Au4SnSiSb4 (Amm2)

This crystal was built from Au4PbSiSb4 (Amm2; itself made from Au2PbP2 by substitution) by replacing Pb by Sn.

GPAW relaxed the cell in PBEsol, with GPAW's PBE PAW data sets, plane waves to 550 eV, Gaussian smearing of 0.1 eV. A copy was also relaxed with the machine-learned potential MACE-MPA-0.

Computing times, on virtual CPUs of a shared server
Method | k-points | One run
PBEsol (GPAW) | 2×11×11 | 7.2 min on 8 CPUs
r2SCAN+rVV10 (VASP) | 2×11×11 | not given
MACE-MPA-0 | n/a | under 1 s on 1 CPU
One run is the wall time to compute the 10-atom cell from scratch, at fixed geometry with those k-points, plus any analysis of its bands, orbitals and charges, which differs between methods.

An atom moved by 1.1 Å as the cell relaxed, so its bonds may not be those that it was built with. The cell's proportions changed by 35% as it relaxed. A machine-learned potential finds that this structure, once disturbed, distorts and gains at least 58 meV per atom. The density of states is a broadened average over interpolated bands, and can be 20% or more from the value at the Fermi level itself.

The crystal is orthorhombic (Amm2). Its primitive cell in JSON:
{"lattice_angstrom": [[11.9709, 0.0, 0.0], [0.0, 1.5525, 6.3013], [0.0, -1.5525, 6.3013]], "species": ["Si", "Sb", "Sb", "Sb", "Sb", "Au", "Au", "Au", "Au", "Sn"], "fractional": [[0.0, 0.5423, 0.5423], [0.7281, 0.1923, 0.1923], [0.1391, 0.9127, 0.9127], [0.8609, 0.9127, 0.9127], [0.2719, 0.1923, 0.1923], [0.3491, 0.9908, 0.9908], [0.5, 0.1615, 0.1615], [0.6509, 0.9908, 0.9908], [0.0, 0.7313, 0.7313], [0.5, 0.3733, 0.3733]]}

At 0 K, MACE-MPA-0 finds it unstable, with imaginary vibration in a supercell of 40 atoms (down to 76i cm⁻¹). In PBEsol it is unstable against its elements.

Method | Formation energy (eV/atom) | Volume per atom (Å³) | Bulk modulus (GPa) | Density of states at E_F (states/eV per atom)
PBEsol | 0.123 | 23.42 | n/a | 0.52
MACE-MPA-0 | 0.077 | 25.26 | 48 | n/a

It has no band gap in PBEsol, and the states at the Fermi level are mainly Sb p and Au d. Local-orbital PBE in the program SIESTA has no result, as it relaxes the crystal to another structure.